Relaxed structures: Ba3LaRu2O9

One point defect at a time was put into Ba3LaRu2O9: Ru-on-Ba antisite (9-fold site); O interstitial. The perfect cell has 30 atoms. Its lattice was held, and the atoms relaxed.

Ba3LaRu2O9 (P63/mmc), spin-polarized, relaxed in r2SCAN:
{"group": "P6_3/mmc", "cell": {"a": 5.962, "c": 15.141}, "sites": [["Ba", "2b", 0, 0, 0.25], ["Ba", "4f", "1/3", "2/3", 0.112], ["La", "2a", 0, 0, 0], ["O", "6h", 0.0208, 0.5104, 0.75], ["O", "12k", 0.1776, 0.3552, 0.5965], ["Ru", "4f", "1/3", "2/3", 0.6653]]}

A neutral Ru-on-Ba antisite (9-fold site) in Ba3LaRu2O9 (P63/mmc), 30-atom cell, spin-polarized, relaxed in r2SCAN:
30
Lattice="5.9615 0 0 -2.9808 5.1628 0 0 0 15.1407" pbc="T T T"
La 2.98 5.161 0.135
O 3.937 0.147 1.59
O 1.14 1.676 1.59
O 3.863 3.334 1.59
Ru 2.98 1.719 2.521
Ru -0.001 3.44 2.549
O -1.235 2.244 3.621
O 1.652 2.969 3.621
O -0.419 5.107 3.621
Ba 2.98 5.161 3.76
Ru 2.98 1.719 4.947
O 4.259 0.748 5.992
O 1.499 1.097 5.992
O 3.182 3.312 5.992
Ba -0.001 3.44 6.028
La 2.98 5.161 7.505
O -0.135 1.844 8.937
O 1.449 4.122 8.937
O -1.316 4.354 8.937
Ba 2.98 1.719 9.265
Ru -0.001 3.44 10.027
O 1.327 2.547 11.316
O -1.438 2.737 11.316
O 0.109 5.036 11.316
Ba 2.98 5.161 11.374
Ru -0.001 3.44 12.651
Ba 2.98 1.719 13.377
O -0.13 1.782 13.628
O 1.5 4.157 13.628
O -1.372 4.381 13.628

A neutral Ru-on-Ba antisite (9-fold site) in Ba3LaRu2O9 (P63/mmc), 30-atom cell, spin-polarized, relaxed in PBEsol (doubtful):
30
Lattice="5.8864 0 0 -2.9432 5.0978 0 0 0 14.9572" pbc="T T T"
La 2.942 5.096 0.086
O 3.837 0.085 1.561
O 1.098 1.729 1.561
O 3.891 3.279 1.561
Ru 2.942 1.697 2.464
Ru -0.001 3.397 2.501
O -1.23 2.191 3.569
O 1.658 2.935 3.569
O -0.431 5.064 3.569
Ba 2.942 5.096 3.716
Ru 2.942 1.697 4.876
O 4.212 0.746 5.932
O 1.483 1.073 5.932
O 3.132 3.273 5.932
Ba -0.001 3.397 5.994
La 2.942 5.096 7.429
O -0.104 1.825 8.836
O 1.412 4.093 8.836
O -1.31 4.272 8.836
Ba 2.942 1.697 9.128
Ru -0.001 3.397 9.958
O 1.345 2.504 11.19
O -1.447 2.677 11.19
O 0.099 5.009 11.19
Ba 2.942 5.096 11.239
Ru -0.001 3.397 12.444
Ba 2.942 1.697 13.22
O -0.113 1.756 13.471
O 1.476 4.12 13.471
O -1.366 4.314 13.471

A neutral O interstitial in Ba3LaRu2O9 (P63/mmc), 30-atom cell, spin-polarized, relaxed in r2SCAN:
31
Lattice="5.9615 0 0 -2.9808 5.1628 0 0 0 15.1407" pbc="T T T"
La 0.002 0.015 0
O 4.171 0.917 1.245
O 2.921 3.343 1.441
O 1.463 1.015 1.543
Ba 0.007 3.47 1.5
Ru 2.965 1.734 2.474
O 4.519 2.476 3.558
Ba 0.026 0.009 3.744
O 3.036 0.115 3.668
O 1.689 2.587 3.777
Ru 3.169 1.794 4.905
Ba 0.035 3.478 5.796
O 3.294 3.498 5.88
O 1.775 0.961 6.041
O 4.509 0.978 5.966
O 1.408 1.746 7.226
La 2.899 5.084 7.615
O 1.208 4.17 9.005
O -1.557 4.224 9.152
O -0.344 1.717 9.278
Ba 2.9 1.677 9.432
Ru -0.128 3.391 10.14
O 1.301 2.586 11.386
O -0.005 5.037 11.432
Ba 2.928 5.144 11.408
O -1.492 2.734 11.561
Ru 0.019 3.451 12.712
Ba 2.975 1.719 13.559
O 1.526 4.172 13.664
O 0.029 1.857 13.775
O -1.217 4.321 13.902

A neutral O interstitial in Ba3LaRu2O9 (P63/mmc), 30-atom cell, spin-polarized, relaxed in PBEsol (doubtful):
31
Lattice="5.8864 0 0 -2.9432 5.0978 0 0 0 14.9572" pbc="T T T"
O 4.11 0.907 1.182
O 2.887 3.317 1.405
O 1.425 1.015 1.486
Ba 0.002 3.432 1.501
Ru 2.921 1.715 2.435
O -1.399 2.424 3.533
O 2.985 0.101 3.646
Ba 0.019 0.011 3.684
O 1.64 2.558 3.737
Ru 3.125 1.772 4.847
Ba 0.037 3.429 5.701
O 3.26 3.45 5.818
O 4.471 0.95 5.912
O 1.747 0.958 5.991
O 1.384 1.75 7.17
La 2.863 5.024 7.525
O 1.193 4.124 8.928
O -1.53 4.167 9.064
O -0.314 1.702 9.18
Ba 2.883 1.658 9.307
Ru -0.123 3.358 10.077
O 1.332 2.555 11.233
O -0.015 5.019 11.293
Ba 2.893 5.081 11.276
O -1.521 2.696 11.409
Ru 0.017 3.401 12.504
Ba 2.942 1.691 13.45
O 0.036 1.808 13.543
O 1.494 4.107 13.479
O -1.196 4.223 13.723
La -0.003 0.014 14.953
